V5Pd9As7 (Amm2)

The starting structure is that of Hf5Pd9P7 (Amm2), with Hf replaced by V, and P replaced by As.

VASP relaxed the atoms and the lattice in PBE, with PBE PAW potentials (V_pv, As, Pd), a 520 eV cutoff, Gaussian smearing of 0.1 eV and 7×4×4 k-points along the computed cell's own vectors. The spins are collinear and spin–orbit coupling is left out, so no moment has an orbital part. An atom's moment is the part within a sphere round it, so the atoms' moments needn't add up to the cell's. In a test, such moments on V to Ni lay typically 0.2 to 0.4 μB from measured ordered moments. In a test, a search of spin orders like the one below ended with antiparallel spins for three in four known antiferromagnets, and with parallel ones for seven in eight ferromagnets.

Computing times, on virtual CPUs of a shared Intel Xeon server
Method | k-points | Work | Runs | Total CPU time
PBE (VASP) | 7×4×4 | 1 cell of 21 atoms, relaxed | 6 | 12 h
A total includes any relaxation, mostly from another method's geometry, and further runs for band edges, spin states, other properties or references, whose cells and meshes can differ.

The PBE formation energy is against the pure elements, each relaxed by the same method, and has no fitted corrections. In a test on known compounds, such values lay typically 0.05 eV per atom from measured enthalpies, and over 0.18 in one case of ten. It doesn't show whether the crystal is stable against other compounds.

The crystal is orthorhombic (Amm2). Its 21-atom cell in JSON:
{"lattice_angstrom": [[-3.7396, 0.0, 0.0], [0.0, 0.0, -6.5048], [0.0, -13.5392, -3.2524]], "species": ["V", "V", "V", "V", "V", "As", "As", "As", "As", "As", "As", "As", "Pd", "Pd", "Pd", "Pd", "Pd", "Pd", "Pd", "Pd", "Pd"], "fractional": [[0.5, 0.4891, 0.4576], [0.5, 0.9468, 0.5424], [0.0, 0.4381, 0.0], [0.0, 0.1653, 0.8312], [0.0, 0.9965, 0.1688], [0.5, 0.0551, 0.7133], [0.5, 0.7685, 0.2867], [0.5, 0.4174, 0.8699], [0.5, 0.2873, 0.1301], [0.0, 0.6456, 0.5663], [0.0, 0.2119, 0.4337], [0.0, 0.8294, 0.0], [0.5, 0.7845, 0.879], [0.5, 0.4717, 0.6899], [0.0, 0.8468, 0.3952], [0.0, 0.242, 0.6048], [0.5, 0.0864, 0.0], [0.0, 0.509, 0.2809], [0.0, 0.7899, 0.7191], [0.5, 0.1616, 0.3101], [0.5, 0.6636, 0.121]]}

Spin moments in μB, in the same order of atoms:
PBE: 1.30 1.30 0.92 1.67 1.67 −0.06 −0.06 −0.07 −0.07 −0.07 −0.07 −0.06 −0.04 −0.03 −0.01 −0.01 −0.03 −0.01 −0.01 −0.03 −0.04

Net spin moment of the 21-atom cell: PBE gives 6.82 μB
Formation energy: PBE gives −0.328 eV/atom
Volume: PBE gives 15.68 Å³ per atom

In PBE the state given has parallel spins, and no gap or one of under 0.1 eV. Its spins started with sizes of 2.5 μB on V. The crystal was first relaxed from a start with parallel spins, and two other patterns of signs were then tried at that geometry. The first state is the one given. The nearest other had antiparallel spins that don't cancel, with a net moment of 3.10 μB for this cell, and lay within 1 meV per atom of V of it, above or below. So small a difference leaves the true order open. The relaxation kept the symmetry of the atoms and their starting spins. Any distortions of under 0.02 Å were then averaged out.